Relaxed structures: Ru

Films of Ru with (111) faces were cut to different thicknesses. Each has the bulk's composition, and bare surfaces. The in-plane lattice was held at the bulk's, and all atoms relaxed.

The (111) surface of Ru (Fm-3m), 4.3 Å film, relaxed in PBEsol (VASP):
2
Lattice="2.6641 0 0 -1.3321 2.3072 0 0 0 15.1745" pbc="T T F"
Ru 1.332 0.769 6.591
Ru 0 1.538 8.584
